Relaxed structures: NiCu2Zn

In NiCu2Zn, every Zn atom was replaced by Ru or Ag. Each began in the structure of NiCu2Zn, and the atoms and the lattice relaxed within its symmetry.

NiCu2Zn (P4/mmm), relaxed in PBE (VASP):
{"group": "P4/mmm", "cell": {"a": 3.605, "c": 3.71}, "sites": [["Cu", "2e", 0, 0.5, 0.5], ["Ni", "1a", 0, 0, 0], ["Zn", "1c", 0.5, 0.5, 0]]}

NiCu2Zn (P4/mmm), relaxed in WC (SIESTA):
{"group": "P4/mmm", "cell": {"a": 3.538, "c": 3.65}, "sites": [["Cu", "2e", 0, 0.5, 0.5], ["Ni", "1a", 0, 0, 0], ["Zn", "1c", 0.5, 0.5, 0]]}

NiCu2Ru (P4/mmm), spin-polarized, relaxed in WC (SIESTA):
{"group": "P4/mmm", "cell": {"a": 3.542, "c": 3.768}, "sites": [["Cu", "2e", 0, 0.5, 0.5], ["Ni", "1a", 0, 0, 0], ["Ru", "1c", 0.5, 0.5, 0]]}

NiCu2Ag (P4/mmm), relaxed in PBEsol (GPAW):
{"group": "P4/mmm", "cell": {"a": 3.718, "c": 3.605}, "sites": [["Ag", "1c", 0.5, 0.5, 0], ["Cu", "2e", 0, 0.5, 0.5], ["Ni", "1a", 0, 0, 0]]}

NiCu2Ag (P4/mmm), relaxed in r2SCAN (VASP):
{"group": "P4/mmm", "cell": {"a": 3.741, "c": 3.611}, "sites": [["Ag", "1c", 0.5, 0.5, 0], ["Cu", "2e", 0, 0.5, 0.5], ["Ni", "1a", 0, 0, 0]]}

NiCu2Ag (P4/mmm), relaxed in WC (SIESTA):
{"group": "P4/mmm", "cell": {"a": 3.715, "c": 3.623}, "sites": [["Ag", "1c", 0.5, 0.5, 0], ["Cu", "2e", 0, 0.5, 0.5], ["Ni", "1a", 0, 0, 0]]}

NiCu2Ag (P4/mmm), held on the lattice of NiCu2Zn, spin-polarized, relaxed in PBE (VASP):
{"group": "P4/mmm", "cell": {"a": 3.605, "c": 3.71}, "sites": [["Ag", "1c", 0.5, 0.5, 0], ["Cu", "2e", 0, 0.5, 0.5], ["Ni", "1a", 0, 0, 0]]}

NiCu2Ag (P4/mmm), held on the lattice of NiCu2Zn, spin-polarized, relaxed in WC (SIESTA):
{"group": "P4/mmm", "cell": {"a": 3.538, "c": 3.649}, "sites": [["Ag", "1c", 0.5, 0.5, 0], ["Cu", "2e", 0, 0.5, 0.5], ["Ni", "1a", 0, 0, 0]]}
